Crystal record: SbB3P3As (Cm)

SbB3P3As was modelled from AlB3P3As (Cm; itself made from BP by substitution) by replacing Al by Sb.

Method
VASP relaxed the cell in r2SCAN, with PBE PAW potentials (B, P, As, Sb), a 520 eV cutoff, Gaussian smearing of 0.1 eV. A copy was also relaxed with PBEsol (VASP) and the machine-learned potential PET-OMat-S.

Computing times, on virtual CPUs of a shared Intel Xeon server
Method | k-points | One run
r2SCAN (VASP) | 11×7×11 | not given
r2SCAN (GPAW) | 11×7×11 | 26 min on 8 CPUs
PBEsol (VASP) | 11×7×11 | not given
LAK (VASP) | 11×7×11 | not given
HLE17 (VASP) | 11×7×11 | not given
HSE06 (VASP) | 6×4×6 | not given
HSEsol (VASP) | 6×4×6 | not given
PET-OMat-S | n/a | under 1 s on 1 CPU
One run is the wall time to compute the 8-atom cell from scratch, at fixed geometry with those k-points, plus any analysis of its bands, orbitals and charges, which differs between methods.

An atom moved by 0.9 Å as the cell relaxed, so its bonds may not be those that it was built with. The cell's proportions changed by 49% as it relaxed. A machine-learned potential finds that this structure, once disturbed, distorts and gains at least 74 meV per atom. The formation energy's elemental references include orthorhombic P. The density of states is a broadened average over interpolated bands, and can be 20% or more from the value at the Fermi level itself.

Properties
Property | r2SCAN | PBEsol | PET-OMat-S
Formation energy (eV/atom) | 0.145 | 0.168 | 0.182
Volume per atom (Å³) | 17.06 | 16.12 | 16.98
Density of states at E_F (states/eV per atom) | 0.15 | 0.21 | n/a

It has no band gap in r2SCAN.

Stability
At 0 K, PET-OMat-S finds it unstable against strain. In r2SCAN it is unstable against its elements.

Structure
data_SbB3P3As
_symmetry_space_group_name_H-M 'Cm'
_symmetry_Int_Tables_number 8
_cell_length_a 12.328
_cell_length_b 3.198
_cell_length_c 6.951
_cell_angle_alpha 90
_cell_angle_beta 95.17
_cell_angle_gamma 90
loop_
_atom_site_label
_atom_site_fract_x
_atom_site_fract_y
_atom_site_fract_z
B1 0.2809 0 0.6273
B2 0.0147 0 0.6674
B3 0.6973 0 0.9494
Sb1 0.4462 0 0.1755
P1 0.1322 0 0.4928
P2 0.8603 0 0.5565
P3 0.2746 0 0.9375
As1 0.5438 0 0.8436